Relaxed structures: In3Al2BN6

A uniaxial stress strained In3Al2BN6 along [0001]. Positive strain is tensile. The atoms and the rest of the lattice relaxed, so that the only stress is the imposed one.

In3Al2BN6 (P31m), -0.5% uniaxial strain along [0001], relaxed in PBE (VASP):
{"group": "P31m", "cell": {"a": 5.632, "c": 5.362}, "sites": [["Al", "2b", "1/3", "2/3", 0.0071], ["B", "1a", 0, 0, 0.0128], ["In", "3c", 0, 0.6804, 0.5058], ["N", "1a", 0, 0, 0.2968], ["N", "2b", "1/3", "2/3", 0.3512], ["N", "3c", 0, 0.7047, 0.9121]]}

In3Al2BN6 (P31m), +0.5% uniaxial strain along [0001], relaxed in PBE (VASP):
{"group": "P31m", "cell": {"a": 5.617, "c": 5.416}, "sites": [["Al", "2b", "1/3", "2/3", 0.9917], ["B", "1a", 0, 0, 0.9873], ["In", "3c", 0, 0.6805, 0.4932], ["N", "1a", 0, 0, 0.7046], ["N", "2b", "1/3", "2/3", 0.6498], ["N", "3c", 0, 0.7046, 0.0885]]}

In3Al2BN6 (P31m), +1% uniaxial strain along [0001], relaxed in PBE (VASP):
{"group": "P31m", "cell": {"a": 5.61, "c": 5.443}, "sites": [["Al", "2b", "1/3", "2/3", 0.0088], ["B", "1a", 0, 0, 0.0127], ["In", "3c", 0, 0.6806, 0.5072], ["N", "1a", 0, 0, 0.2947], ["N", "2b", "1/3", "2/3", 0.3497], ["N", "3c", 0, 0.7046, 0.9113]]}

In3Al2BN6 (P31m), +1% uniaxial strain along [0001], other dimensions held, relaxed in PBE (VASP):
{"group": "P31m", "cell": {"a": 5.624, "c": 5.443}, "sites": [["Al", "2b", "1/3", "2/3", 0.9912], ["B", "1a", 0, 0, 0.9871], ["In", "3c", 0, 0.6805, 0.4932], ["N", "1a", 0, 0, 0.7049], ["N", "2b", "1/3", "2/3", 0.65], ["N", "3c", 0, 0.7046, 0.0887]]}
